Relaxed structures: InAu2Sb

A uniaxial stress strained InAu2Sb along [100]. Positive strain is tensile. Indices refer to the conventional cell of the ordered crystal (P4/mmm). The atoms and the rest of the lattice relaxed, so that the only stress is the imposed one.

InAu2Sb (P4/mmm), relaxed in r2SCAN (VASP):
{"group": "P4/mmm", "cell": {"a": 4.011, "c": 5.723}, "sites": [["Au", "1a", 0, 0, 0], ["Au", "1d", 0.5, 0.5, 0.5], ["In", "1b", 0, 0, 0.5], ["Sb", "1c", 0.5, 0.5, 0]]}

InAu2Sb (P4/mmm), relaxed in LDA (SIESTA):
{"group": "P4/mmm", "cell": {"a": 3.952, "c": 5.63}, "sites": [["Au", "1a", 0, 0, 0], ["Au", "1d", 0.5, 0.5, 0.5], ["In", "1b", 0, 0, 0.5], ["Sb", "1c", 0.5, 0.5, 0]]}

InAu2Sb (P4/mmm), -0.5% uniaxial strain along [100], relaxed in r2SCAN (VASP):
{"group": "Pmmm", "cell": {"a": 3.991, "b": 4.027, "c": 5.724}, "sites": [["Au", "1a", 0, 0, 0], ["Au", "1h", 0.5, 0.5, 0.5], ["In", "1c", 0, 0, 0.5], ["Sb", "1f", 0.5, 0.5, 0]]}

InAu2Sb (P4/mmm), -0.5% uniaxial strain along [100], relaxed in PBEsol (VASP):
{"group": "Pmmm", "cell": {"a": 3.958, "b": 3.995, "c": 5.668}, "sites": [["Au", "1a", 0, 0, 0], ["Au", "1h", 0.5, 0.5, 0.5], ["In", "1c", 0, 0, 0.5], ["Sb", "1f", 0.5, 0.5, 0]]}

InAu2Sb (P4/mmm), -0.5% uniaxial strain along [100], relaxed in LDA (SIESTA):
{"group": "Pmmm", "cell": {"a": 3.934, "b": 3.972, "c": 5.629}, "sites": [["Au", "1a", 0, 0, 0], ["Au", "1h", 0.5, 0.5, 0.5], ["In", "1c", 0, 0, 0.5], ["Sb", "1f", 0.5, 0.5, 0]]}

InAu2Sb (P4/mmm), +0.5% uniaxial strain along [100], relaxed in r2SCAN (VASP):
{"group": "Pmmm", "cell": {"a": 3.995, "b": 4.031, "c": 5.721}, "sites": [["Au", "1a", 0, 0, 0], ["Au", "1h", 0.5, 0.5, 0.5], ["In", "1c", 0, 0, 0.5], ["Sb", "1f", 0.5, 0.5, 0]]}

InAu2Sb (P4/mmm), +0.5% uniaxial strain along [100], relaxed in PBEsol (VASP):
{"group": "Pmmm", "cell": {"a": 3.962, "b": 3.998, "c": 5.666}, "sites": [["Au", "1a", 0, 0, 0], ["Au", "1h", 0.5, 0.5, 0.5], ["In", "1c", 0, 0, 0.5], ["Sb", "1f", 0.5, 0.5, 0]]}

InAu2Sb (P4/mmm), +0.5% uniaxial strain along [100], relaxed in LDA (SIESTA):
{"group": "Pmmm", "cell": {"a": 3.934, "b": 3.973, "c": 5.629}, "sites": [["Au", "1a", 0, 0, 0], ["Au", "1h", 0.5, 0.5, 0.5], ["In", "1c", 0, 0, 0.5], ["Sb", "1f", 0.5, 0.5, 0]]}

InAu2Sb (P4/mmm), +1% uniaxial strain along [100], relaxed in r2SCAN (VASP):
{"group": "Pmmm", "cell": {"a": 3.979, "b": 4.051, "c": 5.72}, "sites": [["Au", "1a", 0, 0, 0], ["Au", "1h", 0.5, 0.5, 0.5], ["In", "1c", 0, 0, 0.5], ["Sb", "1f", 0.5, 0.5, 0]]}

InAu2Sb (P4/mmm), +1% uniaxial strain along [100], relaxed in PBEsol (VASP):
{"group": "Pmmm", "cell": {"a": 3.944, "b": 4.018, "c": 5.665}, "sites": [["Au", "1a", 0, 0, 0], ["Au", "1h", 0.5, 0.5, 0.5], ["In", "1c", 0, 0, 0.5], ["Sb", "1f", 0.5, 0.5, 0]]}

InAu2Sb (P4/mmm), +1% uniaxial strain along [100], relaxed in LDA (SIESTA):
{"group": "Pmmm", "cell": {"a": 3.912, "b": 3.993, "c": 5.628}, "sites": [["Au", "1a", 0, 0, 0], ["Au", "1h", 0.5, 0.5, 0.5], ["In", "1c", 0, 0, 0.5], ["Sb", "1f", 0.5, 0.5, 0]]}

InAu2Sb (P4/mmm), +1% uniaxial strain along [100], other dimensions held, relaxed in r2SCAN (VASP):
{"group": "Pmmm", "cell": {"a": 4.011, "b": 4.051, "c": 5.723}, "sites": [["Au", "1a", 0, 0, 0], ["Au", "1h", 0.5, 0.5, 0.5], ["In", "1c", 0, 0, 0.5], ["Sb", "1f", 0.5, 0.5, 0]]}

InAu2Sb (P4/mmm), +1% uniaxial strain along [100], other dimensions held, relaxed in PBEsol (VASP):
{"group": "Pmmm", "cell": {"a": 3.978, "b": 4.018, "c": 5.667}, "sites": [["Au", "1a", 0, 0, 0], ["Au", "1h", 0.5, 0.5, 0.5], ["In", "1c", 0, 0, 0.5], ["Sb", "1f", 0.5, 0.5, 0]]}

InAu2Sb (P4/mmm), +1% uniaxial strain along [100], other dimensions held, relaxed in LDA (SIESTA):
{"group": "Pmmm", "cell": {"a": 3.953, "b": 3.993, "c": 5.629}, "sites": [["Au", "1a", 0, 0, 0], ["Au", "1h", 0.5, 0.5, 0.5], ["In", "1c", 0, 0, 0.5], ["Sb", "1f", 0.5, 0.5, 0]]}
